Relaxed structures: NbVN2

In NbVN2, every Nb atom was replaced by Zr or Ta. Each began in the structure of NbVN2, and the atoms and the lattice relaxed within its symmetry.

NbVN2 (P3m1), relaxed in PBE (VASP):
{"group": "P3m1", "cell": {"a": 3.106, "c": 5.726}, "sites": [["N", "1a", 0, 0, 0.8367], ["N", "1c", "2/3", "1/3", 0.3848], ["Nb", "1c", "2/3", "1/3", 0.0334], ["V", "1a", 0, 0, 0.5152]]}

ZrVN2 (P-6m2), relaxed in PBE (VASP):
{"group": "P-6m2", "cell": {"a": 3.622, "c": 4.36}, "sites": [["N", "1c", "1/3", "2/3", 0], ["N", "1f", "2/3", "1/3", 0.5], ["V", "1e", "2/3", "1/3", 0], ["Zr", "1d", "1/3", "2/3", 0.5]]}

TaVN2 (P3m1), unstable to distortion according to a learned potential, relaxed in PBE (VASP):
{"group": "P3m1", "cell": {"a": 3.094, "c": 5.767}, "sites": [["N", "1a", 0, 0, 0.8354], ["N", "1c", "2/3", "1/3", 0.3837], ["Ta", "1c", "2/3", "1/3", 0.0355], ["V", "1a", 0, 0, 0.5153]]}

ZrVN2 (P3m1), held on the lattice of NbVN2, relaxed in PBE (VASP):
{"group": "P3m1", "cell": {"a": 3.106, "c": 5.725}, "sites": [["N", "1a", 0, 0, 0.8305], ["N", "1c", "2/3", "1/3", 0.3923], ["V", "1a", 0, 0, 0.515], ["Zr", "1c", "2/3", "1/3", 0.0321]]}
